Relaxed structures: InGa2AlO6

One point defect at a time was put into InGa2AlO6: In vacancy; Ga interstitial; H interstitial. The perfect cell has 40 atoms. Its lattice was held, and the atoms relaxed.

A neutral Ga interstitial in InGa2AlO6 (R3), 40-atom cell, relaxed in PBE (VASP):
{"group": "R3", "cell": {"a": 10.265, "c": 13.82}, "sites": [["Al", "3a", 0, 0, 0.6435], ["Al", "9b", 0.1636, 0.3376, 0.9853], ["Ga", "3a", 0, 0, 0.2053], ["Ga", "3a", 0, 0, 0.3905], ["Ga", "3a", 0, 0, 0.8401], ["Ga", "9b", 0.0059, 0.5034, 0.8589], ["Ga", "9b", 0.0093, 0.5051, 0.3519], ["In", "3a", 0, 0, 0.0356], ["In", "9b", 0.1658, 0.8306, 0.4732], ["O", "9b", 0.0018, 0.8346, 0.9209], ["O", "9b", 0.0025, 0.8329, 0.2685], ["O", "9b", 0.0038, 0.3366, 0.5823], ["O", "9b", 0.0051, 0.1432, 0.7404], ["O", "9b", 0.0107, 0.838, 0.5853], ["O", "9b", 0.0142, 0.2145, 0.0725], ["O", "9b", 0.0148, 0.7014, 0.0826], ["O", "9b", 0.1782, 0.4805, 0.0861]]}

A neutral H interstitial in InGa2AlO6 (R3), 40-atom cell, relaxed in PBE (VASP):
41
Lattice="-5.1323 -2.9631 4.6066 5.1323 -2.9631 4.6066 0 5.9263 4.6066" pbc="T T T"
In -0.001 -0.026 1.911
O -0.863 -1.426 3.522
O 1.638 -0.066 3.523
O -0.776 1.421 3.522
Al -2.573 -1.499 4.412
Al 2.57 -1.489 4.427
Al 0.032 2.889 4.491
Ga -0.017 -0.035 4.85
O -1.494 3.115 5.634
O 3.218 -2.852 5.653
O -1.965 -2.833 5.702
O -4.042 -1.381 5.697
O 1.126 -1.354 5.711
O -1.738 -0.302 5.706
O 3.42 -0.279 5.738
O 0.84 4.131 5.727
O 0.555 1.592 5.751
In -0.035 -2.887 6.507
In -2.535 1.473 6.517
In 2.493 1.47 6.492
Ga -2.598 -1.5 7.304
Ga 2.575 -1.479 7.339
Ga 0.005 2.95 7.367
O 4.457 1.318 7.91
O -0.879 -4.343 8.127
O 1.644 -3.029 8.09
O -0.805 -1.53 8.117
O 1.699 0.093 8.141
O -0.941 1.42 8.138
O -3.343 2.932 8.097
O 1.805 2.88 8.145
O -3.417 0.037 8.157
Al -0.038 -0.042 9.007
Ga 0.009 -2.999 9.424
Ga -2.565 1.45 9.487
Ga 2.443 1.468 9.551
O 0.651 -1.374 10.285
O -1.465 0.079 10.345
O 0.749 1.217 10.334
H -0.252 -2.004 11.684
Ga 0.053 0.156 11.887
